Relaxed structures: HfTiSn2S8

The amount of N in HfTiSn2S8 was varied, by putting it in place of one S atom (next to 1 Hf and 2 Sn) in cells of 24 and 12 atoms. In each cell the atoms and the lattice relaxed.

N substituting for S (next to 1 Hf and 2 Sn) in HfTiSn2S8 (C2/m), 6.25% N, relaxed in PBEsol (VASP):
24
Lattice="7.1745 0 0 3.5872 3.4463 -5.1511 -3.5872 10.3838 5.1838" pbc="T T T"
N 7.174 6.434 -2.862
S 7.174 3.285 -2.716
Sn 5.475 5.205 -2.496
Sn 8.874 5.205 -2.496
S 3.587 6.977 -2.456
S 3.587 3.503 -2.425
S 1.844 1.689 -0.081
S 5.331 1.689 -0.081
Ti 3.587 6.976 -0.052
Ti 3.587 0.097 0.025
S 1.834 8.617 -0.032
S 5.341 8.617 -0.032
Hf 3.587 10.43 0.019
S 1.819 12.183 0.026
S 5.356 12.183 0.026
S 1.815 5.287 0.081
S 5.36 5.287 0.081
Hf 3.587 3.503 0.343
S 3.587 6.865 2.455
S 0 6.847 2.609
Sn 1.793 8.644 2.589
Sn 5.381 8.644 2.589
S 3.587 10.453 2.556
S 0 10.427 2.704

N substituting for S (next to 1 Hf and 2 Sn) in HfTiSn2S8 (C2/m), 12.5% N, relaxed in PBEsol (VASP):
12
Lattice="0 6.8393 0.1151 -3.5173 3.5022 5.2138 3.5173 3.5022 5.2138" pbc="T T T"
S 0 3.585 2.749
S 0 6.906 2.818
S -1.749 5.196 5.133
S 1.749 5.196 5.133
Ti 0 3.604 5.236
S -1.793 8.74 5.332
S 1.793 8.74 5.332
Hf 0 6.995 5.553
N 0 6.53 7.505
S 0 10.198 7.757
Sn -1.679 5.308 7.876
Sn 1.679 5.308 7.876
